Relaxed structures: Ag3In2GaO6

In Ag3In2GaO6, every Ag atom was replaced by Na, K or Au. Each began in the structure of Ag3In2GaO6, and the atoms and the lattice relaxed within its symmetry.

Na3In2GaO6 (started in C2/m), relaxed in PBEsol:
{"group": "P-31m", "cell": {"a": 5.412, "c": 5.679}, "sites": [["Ga", "1b", 0, 0, 0.5], ["In", "2d", "1/3", "2/3", 0.5], ["Na", "1a", 0, 0, 0], ["Na", "2c", "1/3", "2/3", 0], ["O", "6k", 0, 0.3135, 0.2956]]}

K3In2GaO6 (C2/m), relaxed in PBEsol:
{"group": "C2/m", "cell": {"a": 5.59, "b": 9.681, "c": 6.315, "beta": 107.18}, "sites": [["Ga", "2d", 0, 0.5, 0.5], ["In", "4h", 0, 0.1666, 0.5], ["K", "2a", 0, 0, 0], ["K", "4g", 0, 0.3325, 0], ["O", "4i", 0.2471, 0, 0.6829], ["O", "8j", 0.2178, 0.3431, 0.6825]]}

Au3In2GaO6 (C2/m), relaxed in PBEsol:
{"group": "C2/m", "cell": {"a": 5.544, "b": 9.615, "c": 6.426, "beta": 106.84}, "sites": [["Au", "2a", 0, 0, 0], ["Au", "4g", 0, 0.342, 0], ["Ga", "2d", 0, 0.5, 0.5], ["In", "4h", 0, 0.1666, 0.5], ["O", "4i", 0.1332, 0, 0.3323], ["O", "8j", 0.0987, 0.3445, 0.3325]]}

Na3In2GaO6 (C2/m), held on the lattice of Ag3In2GaO6, relaxed in r2SCAN:
{"group": "C2/m", "cell": {"a": 5.51, "b": 9.551, "c": 6.539, "beta": 106.36}, "sites": [["Ga", "2d", 0, 0.5, 0.5], ["In", "4h", 0, 0.1667, 0.5], ["Na", "2a", 0, 0, 0], ["Na", "4g", 0, 0.3368, 0], ["O", "4i", 0.132, 0, 0.3298], ["O", "8j", 0.0987, 0.3443, 0.3298]]}

Na3In2GaO6 (C2/m), held on the lattice of Ag3In2GaO6, relaxed in PBEsol:
{"group": "C2/m", "cell": {"a": 5.509, "b": 9.55, "c": 6.499, "beta": 106.48}, "sites": [["Ga", "2d", 0, 0.5, 0.5], ["In", "4h", 0, 0.1667, 0.5], ["Na", "2a", 0, 0, 0], ["Na", "4g", 0, 0.3355, 0], ["O", "4i", 0.1318, 0, 0.3295], ["O", "8j", 0.0984, 0.3443, 0.3295]]}
